Crystal record: KYCdAs2 (Cmc21)

This crystal was built from RbYCdAs2 (Cmc21; itself made from Ba2CdAs2 by substitution) by replacing Rb by K.

Method
PBEsol: plane-wave DFT (VASP), gave the structure
PET-MAD-S 1.6: machine-learned potential, relaxed for itself

Computing times, on virtual CPUs of a shared server
Method | k-points | One run
PBEsol (VASP) | 6×3×6 | 3.7 min on 1 CPU
PET-MAD-S 1.6 | n/a | under 1 s on 1 CPU
One run is the wall time to compute the 10-atom cell from scratch, at fixed geometry with those k-points, plus any analysis of its bands, orbitals and charges, which differs between methods.

Structure
The crystal is orthorhombic (Cmc21). Its primitive cell in extended XYZ format, in Å:
10
Lattice="4.1242 0 0 0 0 8.4174 2.0621 -7.5117 0" pbc="T T T"
As 4.124 -0.863 3.411
As 2.062 -6.648 7.619
As 4.124 -4.309 4.578
As 2.062 -3.202 0.37
K 4.124 -6.292 1.949
K 2.062 -1.219 6.157
Y 4.124 -4.727 7.325
Y 2.062 -2.785 3.117
Cd 4.124 -1.402 0.7
Cd 2.062 -6.109 4.909

Stability
At 0 K, PET-MAD-S 1.6 finds no imaginary vibration in a supercell of 20 atoms.

Properties
Property | Method and value
Band gap (eV) | PBEsol gives 0.66
Formation energy (eV/atom) | PBEsol gives −0.714, PET-MAD-S 1.6 gives −0.910
Volume per atom (Å³) | PBEsol gives 26.08, PET-MAD-S 1.6 gives 26.85
Bulk modulus (GPa) | PET-MAD-S 1.6 gives 47
Harmonic-mean electron mass (m_e) | PBEsol gives 0.342
Harmonic-mean hole mass (m_e) | PBEsol gives 0.36

In PBEsol the gap is indirect; the valence edge is mainly As p; the conduction edge is mainly Y d.